Tetragonal TmNi9Sn2 from first principles

The starting structure is that of LaNi9In2 (P4/mbm), with La replaced by Tm, and In replaced by Sn.

VASP relaxed the atoms and the lattice in PBE, with PBE PAW potentials (Ni_pv, Sn_d, Tm_3), a 520 eV cutoff, Gaussian smearing of 0.1 eV and 3×3×6 k-points along the computed cell's own vectors. The spins are collinear and spin–orbit coupling is left out, so no moment has an orbital part. An atom's moment is the part within a sphere round it, so the atoms' moments needn't add up to the cell's.

Computing times, on virtual CPUs of a shared server
Method | k-points | Work | Runs | Total CPU time
PBE (VASP) | 3×3×6 | 1 cell of 24 atoms, relaxed | 2 | 93 min
A total includes any relaxation, mostly from another method's geometry, and further runs for band edges, spin states, other properties or references, whose cells and meshes can differ.

The 4f electrons of Tm are frozen in the core, as in Tm³⁺, so no computed moment includes theirs. By Hund's rules the free ion has 7 μB, from spin and orbit together, and a crystal's field can lower that. The PBE formation energy is against the pure elements, each relaxed by the same method, and has no fitted corrections. In a test on known compounds, such values lay typically 0.05 eV per atom from measured enthalpies, and over 0.18 in one case of ten. It doesn't show whether the crystal is stable against other compounds.

The crystal is tetragonal, P4/mbm (No. 127), with a = 8.171 Å, c = 4.854 Å. These and the sites are of the conventional cell, and the computed one has 24 atoms.

Element | Site | Position | Spin moment in PBE, without the 4f electrons of Tm (μB)
Ni | 2c | 0, 1/2, 1/2 | 0.00
Ni | 8j | 0.0648, 0.2041, 1/2 | 0.00
Ni | 8k | 0.3259, 0.1741, 0.2456 | 0.00
Sn | 4g | 0.1283, 0.3717, 0 | 0.00
Tm | 2a | 0, 0, 0 | 0.00

Property | Method and value
Net spin moment of the 24-atom cell, without the 4f electrons of Tm | PBE gives 0.00 μB
Formation energy | PBE gives −0.239 eV/atom
Volume | PBE gives 13.50 Å³ per atom

In PBE the state given has no atom with a moment of 0.1 μB or more, and no gap or one of under 0.1 eV. Its spins started with sizes of 1.5 μB on Ni. The crystal was relaxed from a start with parallel spins. No antiparallel start was tried, and one might keep its moments. The relaxation kept the symmetry of the atoms and their starting spins. Any distortions of under 0.02 Å were then averaged out.